Computed properties of Sc2In3YN6 (Cm)

This crystal was derived from Sc2In3AlN6 (Cm; itself made from ScN by substitution) by replacing Al by Y.

The geometry is from PBE (VASP, 520 eV cutoff) under symmetry constraints. Single-point runs followed with r2SCAN (VASP). Values from the machine-learned potential PET-OMat-S follow a separate relaxation.

Computing times, on virtual CPUs of a shared server
Method | k-points | One run
PBE (VASP) | 8×5×8 | 3.7 min on 8 CPUs
r2SCAN (VASP) | 8×5×8 | 9.6 min on 16 CPUs
PET-OMat-S | n/a | under 1 s on 1 CPU
One run is the wall time to compute the 12-atom cell from scratch, at fixed geometry with those k-points, plus any analysis of its bands, orbitals and charges, which differs between methods.

Property | Method and value
Band gap (eV) | PBE gives 1.41, r2SCAN gives 1.88
Formation energy (eV/atom) | PBE gives −0.733, PET-OMat-S gives −0.788
Volume per atom (Å³) | PBE gives 12.84, PET-OMat-S gives 12.84
Bulk modulus (GPa) | PET-OMat-S gives 161
Harmonic-mean electron mass (m_e) | PBE gives 0.198

In PBE the gap is indirect; the valence edge is mainly N p; the conduction edge is mainly In s and N s.

At 0 K, PET-OMat-S finds no imaginary vibration in a supercell of 24 atoms.

data_Sc2In3YN6
_symmetry_space_group_name_H-M 'Cm'
_symmetry_Int_Tables_number 8
_cell_length_a 17.031
_cell_length_b 3.33
_cell_length_c 5.764
_cell_angle_alpha 90
_cell_angle_beta 109.42
_cell_angle_gamma 90
loop_
_atom_site_label
_atom_site_fract_x
_atom_site_fract_y
_atom_site_fract_z
N1 0.2501 0 0.2538
N2 0.9168 0 0.5731
N3 0.087 0 0.409
N4 0.5833 0 0.9194
N5 0.75 0 0.7524
N6 0.4125 0 0.0909
Y1 0.3337 0 0.6677
Sc1 0.6638 0 0.3268
Sc2 0.8332 0 0.1696
In1 0.999 0 0
In2 0.5012 0 0.4991
In3 0.1695 0 0.8384